Relaxed structures: GaB2AsSb2

One point defect at a time was put into GaB2AsSb2: Ga-on-B antisite; B-on-Ga antisite. The perfect cell has 30 atoms. Its lattice was held, and the atoms relaxed.

GaB2AsSb2 (Cm), relaxed in PBEsol (VASP):
{"group": "Cm", "cell": {"a": 6.623, "b": 11.283, "c": 3.788, "beta": 124.89}, "sites": [["As", "2a", 0.2002, 0.5, 0.2003], ["B", "4b", 0.0125, 0.339, 0.0124], ["Ga", "2a", 0.4749, 0.5, 0.975], ["Sb", "4b", 0.275, 0.1807, 0.2749]]}

A neutral Ga-on-B antisite in GaB2AsSb2 (Cm), 30-atom cell, relaxed in PBEsol (VASP):
30
Lattice="5.6822 -5.6413 2.7164 -5.6822 -5.6413 -2.7164 7.5762 0 -5.4328" pbc="T T T"
B 3.734 -7.422 -5.416
B 3.875 -3.803 -5.382
B 7.605 -3.812 -5.359
As 3.794 -5.623 -4.384
As 7.571 -5.647 -4.374
As 0.004 -5.902 -4.2
Sb 3.568 -9.213 -4.052
Sb 7.782 -9.207 -4.071
Sb 7.542 -2.01 -3.971
Sb 3.793 -2.045 -3.931
Ga 5.678 -5.673 -2.88
Ga 9.416 -5.653 -2.845
Ga -1.909 -5.649 -2.785
Ga 1.956 -5.63 -2.847
Ga 5.681 -9.519 -2.67
B 1.819 -9.458 -2.637
B 5.676 -1.943 -2.63
B 1.932 -1.778 -2.609
Sb -1.919 -7.698 -1.207
Sb 1.944 -7.648 -1.246
Sb 5.628 -3.689 -1.214
Sb -1.828 -3.583 -1.212
Sb 1.89 -3.59 -1.226
Sb 5.69 -7.545 -1.09
B 0.036 -7.416 -0.013
B 3.779 -7.41 0.133
B 3.747 -3.822 0.068
As 3.743 -5.599 1.133
As 7.618 -5.619 1.108
Ga 5.691 -5.633 2.539

A neutral B-on-Ga antisite in GaB2AsSb2 (Cm), 30-atom cell, relaxed in PBEsol (VASP):
30
Lattice="5.6822 -5.6413 2.7164 -5.6822 -5.6413 -2.7164 7.5762 0 -5.4328" pbc="T T T"
B 7.586 -7.479 -5.363
B 3.75 -7.433 -5.4
B 3.75 -3.85 -5.4
B 7.586 -3.804 -5.363
As -0.062 -5.641 -4.38
As 3.792 -5.641 -4.34
As 7.611 -5.641 -4.321
Sb 7.572 -9.413 -4.09
Sb 7.572 -1.87 -4.09
Sb 3.735 -9.247 -3.944
Sb 3.735 -2.036 -3.944
Ga -1.956 -5.641 -2.852
Ga 1.862 -5.641 -2.882
Ga 9.533 -5.641 -2.852
Ga 5.704 -5.641 -2.83
B 5.685 -9.487 -2.721
B 5.685 -1.795 -2.721
B 1.863 -9.475 -2.573
B 1.863 -1.808 -2.573
Sb -1.888 -7.671 -1.215
Sb 5.712 -7.711 -1.233
Sb 1.92 -7.64 -1.194
Sb -1.888 -3.612 -1.215
Sb 1.92 -3.643 -1.194
Sb 5.712 -3.572 -1.233
B 3.847 -7.439 0.114
B 3.847 -3.844 0.114
As 3.986 -5.641 1.226
As 7.393 -5.641 1.238
B 5.685 -5.641 2.529
